Relaxed structures: MoN

A uniaxial stress strained MoN along [1-100]. Positive strain is tensile. The atoms and the rest of the lattice relaxed, so that the only stress is the imposed one.

MoN (P63/mmc), relaxed in r2SCAN+SOC:
{"group": "P6_3/mmc", "cell": {"a": 2.846, "c": 11.389}, "sites": [["Mo", "2a", 0, 0, 0], ["Mo", "2b", 0, 0, 0.25], ["N", "4f", "1/3", "2/3", 0.1299]]}

MoN (P63/mmc), +0.8% uniaxial strain along [1-100], relaxed in r2SCAN:
{"group": "Cmcm", "cell": {"a": 2.84, "b": 4.969, "c": 11.37}, "sites": [["Mo", "4a", 0, 0, 0], ["Mo", "4c", 0, 0.0007, 0.75], ["N", "8f", 0, 0.3322, 0.1299]]}

MoN (P63/mmc), +0.8% uniaxial strain along [1-100], relaxed in PBEsol:
{"group": "Cmcm", "cell": {"a": 2.826, "b": 4.945, "c": 11.278}, "sites": [["Mo", "4a", 0, 0, 0], ["Mo", "4c", 0, 0.0007, 0.75], ["N", "8f", 0, 0.3322, 0.129]]}

MoN (P63/mmc), +0.8% uniaxial strain along [1-100], relaxed in r2SCAN+SOC:
{"group": "Cmcm", "cell": {"a": 2.84, "b": 4.969, "c": 11.371}, "sites": [["Mo", "4a", 0, 0, 0], ["Mo", "4c", 0, 0.0007, 0.75], ["N", "8f", 0, 0.3322, 0.1299]]}

MoN (P63/mmc), +0.8% uniaxial strain along [1-100], relaxed in HSE06:
{"group": "Cmcm", "cell": {"a": 2.818, "b": 4.931, "c": 11.296}, "sites": [["Mo", "4a", 0, 0, 0], ["Mo", "4c", 0, 0.0005, 0.75], ["N", "8f", 0, 0.3324, 0.1307]]}

MoN (P63/mmc), +1.6% uniaxial strain along [1-100], relaxed in r2SCAN:
{"group": "Cmcm", "cell": {"a": 2.835, "b": 5.009, "c": 11.351}, "sites": [["Mo", "4a", 0, 0, 0], ["Mo", "4c", 0, 0.0015, 0.75], ["N", "8f", 0, 0.3312, 0.1299]]}

MoN (P63/mmc), +1.6% uniaxial strain along [1-100], relaxed in PBEsol:
{"group": "Cmcm", "cell": {"a": 2.821, "b": 4.984, "c": 11.26}, "sites": [["Mo", "4a", 0, 0, 0], ["Mo", "4c", 0, 0.0014, 0.75], ["N", "8f", 0, 0.3312, 0.129]]}

MoN (P63/mmc), +1.6% uniaxial strain along [1-100], relaxed in r2SCAN+SOC:
{"group": "Cmcm", "cell": {"a": 2.835, "b": 5.009, "c": 11.352}, "sites": [["Mo", "4a", 0, 0, 0], ["Mo", "4c", 0, 0.0015, 0.75], ["N", "8f", 0, 0.3312, 0.1299]]}

MoN (P63/mmc), +1.6% uniaxial strain along [1-100], relaxed in HSE06:
{"group": "Cmcm", "cell": {"a": 2.813, "b": 4.97, "c": 11.279}, "sites": [["Mo", "4a", 0, 0, 0], ["Mo", "4c", 0, 0.001, 0.75], ["N", "8f", 0, 0.3314, 0.1307]]}

MoN (P63/mmc), +2.4% uniaxial strain along [1-100], relaxed in r2SCAN:
{"group": "Cmcm", "cell": {"a": 2.829, "b": 5.048, "c": 11.333}, "sites": [["Mo", "4a", 0, 0, 0], ["Mo", "4c", 0, 0.0023, 0.75], ["N", "8f", 0, 0.3302, 0.1298]]}

MoN (P63/mmc), +2.4% uniaxial strain along [1-100], relaxed in PBEsol:
{"group": "Cmcm", "cell": {"a": 2.815, "b": 5.023, "c": 11.241}, "sites": [["Mo", "4a", 0, 0, 0], ["Mo", "4c", 0, 0.0021, 0.75], ["N", "8f", 0, 0.3302, 0.1289]]}

MoN (P63/mmc), +2.4% uniaxial strain along [1-100], relaxed in r2SCAN+SOC:
{"group": "Cmcm", "cell": {"a": 2.829, "b": 5.048, "c": 11.333}, "sites": [["Mo", "4a", 0, 0, 0], ["Mo", "4c", 0, 0.0022, 0.75], ["N", "8f", 0, 0.3301, 0.1298]]}

MoN (P63/mmc), +2.4% uniaxial strain along [1-100], relaxed in HSE06:
{"group": "Cmcm", "cell": {"a": 2.807, "b": 5.009, "c": 11.26}, "sites": [["Mo", "4a", 0, 0, 0], ["Mo", "4c", 0, 0.0015, 0.75], ["N", "8f", 0, 0.3305, 0.1306]]}

MoN (P63/mmc), +2.4% uniaxial strain along [1-100], other dimensions held, relaxed in r2SCAN:
{"group": "Cmcm", "cell": {"a": 2.846, "b": 5.048, "c": 11.389}, "sites": [["Mo", "4a", 0, 0, 0], ["Mo", "4c", 0, 0.0018, 0.75], ["N", "8f", 0, 0.3309, 0.13]]}

MoN (P63/mmc), +2.4% uniaxial strain along [1-100], other dimensions held, relaxed in PBEsol:
{"group": "Cmcm", "cell": {"a": 2.832, "b": 5.023, "c": 11.297}, "sites": [["Mo", "4a", 0, 0, 0], ["Mo", "4c", 0, 0.0017, 0.75], ["N", "8f", 0, 0.3309, 0.1291]]}

MoN (P63/mmc), +2.4% uniaxial strain along [1-100], other dimensions held, relaxed in r2SCAN+SOC:
{"group": "Cmcm", "cell": {"a": 2.846, "b": 5.048, "c": 11.389}, "sites": [["Mo", "4a", 0, 0, 0], ["Mo", "4c", 0, 0.0018, 0.75], ["N", "8f", 0, 0.3309, 0.13]]}

MoN (P63/mmc), +2.4% uniaxial strain along [1-100], other dimensions held, relaxed in HSE06:
{"group": "Cmcm", "cell": {"a": 2.824, "b": 5.009, "c": 11.313}, "sites": [["Mo", "4a", 0, 0, 0], ["Mo", "4c", 0, 0.0012, 0.75], ["N", "8f", 0, 0.3312, 0.1308]]}
